Trigonal TmNi6Te6Se2 from first principles

The starting structure is that of LuMo6Se8 (R-3), with Lu replaced by Tm, Mo replaced by Ni, and the Se on one of its sites replaced by Te.

VASP relaxed the atoms and the lattice in PBE, with PBE PAW potentials (Ni_pv, Se, Te, Tm_3), a 520 eV cutoff, Gaussian smearing of 0.05 eV and 3×3×3 k-points along the computed cell's own vectors. The spins are collinear and spin–orbit coupling is left out, so no moment has an orbital part. An atom's moment is the part within a sphere round it, so the atoms' moments needn't add up to the cell's.

Computing times, on virtual CPUs of a shared Intel Xeon server
Method | k-points | Work | Runs | Total CPU time
PBE (VASP) | 3×3×3 | 1 cell of 15 atoms, relaxed | 10 | 1.7 h
A total includes any relaxation, mostly from another method's geometry, and further runs for band edges, spin states, other properties or references, whose cells and meshes can differ.

The 4f electrons of Tm are frozen in the core, as in Tm³⁺, so no computed moment includes theirs. By Hund's rules the free ion has 7 μB, from spin and orbit together, and a crystal's field can lower that. The PBE formation energy is against the pure elements, each relaxed by the same method. It includes the fitted corrections of Wang et al. (2021) that the Materials Project uses: −0.472 eV for each Se and −0.422 eV for each Te. In a test on known compounds, such values lay typically 0.05 eV per atom from measured enthalpies, and over 0.18 in one case of ten. It doesn't show whether the crystal is stable against other compounds.

The crystal is trigonal, R-3 (No. 148, hexagonal axes), with a = 9.711 Å, c = 11.525 Å. These and the sites are of the conventional cell, and the computed one has 15 atoms.

Element | Site | Position | Spin moment in PBE, without the 4f electrons of Tm (μB)
Ni | 18f | 0.0288, 0.1936, 0.3824 | 0.00
Se | 6c | 0, 0, 0.2446 | 0.00
Te | 18f | 0.0059, 0.3907, 0.2469 | 0.00
Tm | 3a | 0, 0, 0 | 0.00

Net spin moment of the 15-atom cell, without the 4f electrons of Tm: PBE gives 0.00 μB
Formation energy: PBE gives −0.539 eV/atom
Volume: PBE gives 20.92 Å³ per atom

In PBE the state given has no atom with a moment of 0.1 μB or more, and no gap or one of under 0.1 eV. Its spins started with sizes of 1 μB on Ni. The crystal was first relaxed from a start with parallel spins, and two other patterns of signs were then tried at that geometry. Both ended with much the same moments as the first. An order that wasn't tried may lie lower. The relaxation kept the symmetry of the atoms and their starting spins. Any distortions of under 0.02 Å were then averaged out.